Computed properties of Y2NbVO8 (I-4m2)

This crystal was derived from YVO4 (I41/amd) by replacing 50% of the V by Nb in an ordered pattern.

The geometry is from HSE06 (VASP, 520 eV cutoff) under symmetry constraints. Single-point runs followed with LAK (VASP). Values from r2SCAN (VASP) and the machine-learned potential PET-MAD-S 1.6 follow a separate relaxation.

Computing times, on virtual CPUs of a shared Intel Xeon server
Method | k-points | One run
HSE06 (VASP) | 3×3×3 | 13 min on 16 CPUs
r2SCAN (VASP) | 6×6×6 | 4.5 min on 4 CPUs
LAK (VASP) | 6×6×6 | 9.7 min on 2 CPUs
TASK (VASP) | 6×6×6 | 21 min on 2 CPUs
M05 (VASP) | 3×3×3 | 46 min on 16 CPUs
HSE06+BSE (VASP) | 5×5×5 | 25 min on 16 CPUs
PET-MAD-S 1.6 | n/a | under 1 s on 1 CPU
One run is the wall time to compute the 12-atom cell from scratch, at fixed geometry with those k-points, plus any analysis of its bands, orbitals and charges, which differs between methods. Semilocal runs correct the energies, forces and stresses of HSE06 (VASP) for a coarse k-mesh, and a single run's time leaves them out. The time of a method with +BSE in its name includes its semilocal bands and screening, but not the run whose gap it borrows.

The HSE06 k-mesh is coarse, which can put its gap about 0.05 eV off.

The crystal is tetragonal (I-4m2). Its primitive cell in fractional coordinates:
a, b, c = 6.017, 6.017, 6.017 Å; α, β, γ = 106.76°, 106.76°, 115.05°
O 0.1214 0.3119 0.8095
O 0.6003 0.9168 0.6835
O 0.0832 0.7667 0.6835
O 0.6881 0.4976 0.8095
O 0.5024 0.3119 0.1905
O 0.2333 0.9168 0.3165
O 0.0832 0.3997 0.3165
O 0.6881 0.8786 0.1905
Nb 0.5 0.5 0
V 0.25 0.75 0.5
Y 0.75 0.25 0.5
Y 0 0 0

Y has 8 O at 2.26 to 2.52 Å; Nb has 4 O at 1.83 Å; V has 4 O at 1.70 Å.

At 0 K, PET-MAD-S 1.6 finds no imaginary vibration at the zone centre.

Property | HSE06 | r2SCAN | PET-MAD-S 1.6 | LAK
Band gap (eV) | 5.03 | 3.75 | n/a | 3.94
Formation energy (eV/atom) | −3.242 | −3.370 | n/a | n/a
Volume per atom (Å³) | 13.87 | 13.96 | 13.95 | n/a
Bulk modulus (GPa) | n/a | n/a | 132 | n/a
Harmonic-mean electron mass (m_e) | 1.274 | 1.474 | n/a | 1.401

In HSE06 the gap is direct; the valence edge is mainly O p; the conduction edge is mainly V d. Excitons were added by the Bethe-Salpeter equation (HSE06+BSE, in VASP), on PBEsol bands moved rigidly to the gap of HSE06. In tests, such excitons' binding energies lay up to 35% above those of published calculations. The ions are held still. In a polar crystal their screening weakens the real binding, at times severalfold if it is well under 1 eV. The equation's k-mesh and limited bands can put its refractive index 5% off, or 10% near the absorption edge. HSE06's gap is often 1 to 3 eV too narrow in a wide-gap crystal, and about 1 eV in a thin film, which puts the excitons too low by as much, and an index up to 15% too high. In HSE06+BSE, the lowest direct exciton's binding energy is 1.58 eV, the lowest bright exciton's energy is 3.90 eV and the mean refractive index at 589 nm is 2.06. The binding energy counts from the smallest direct gap, and that exciton is dark or weak.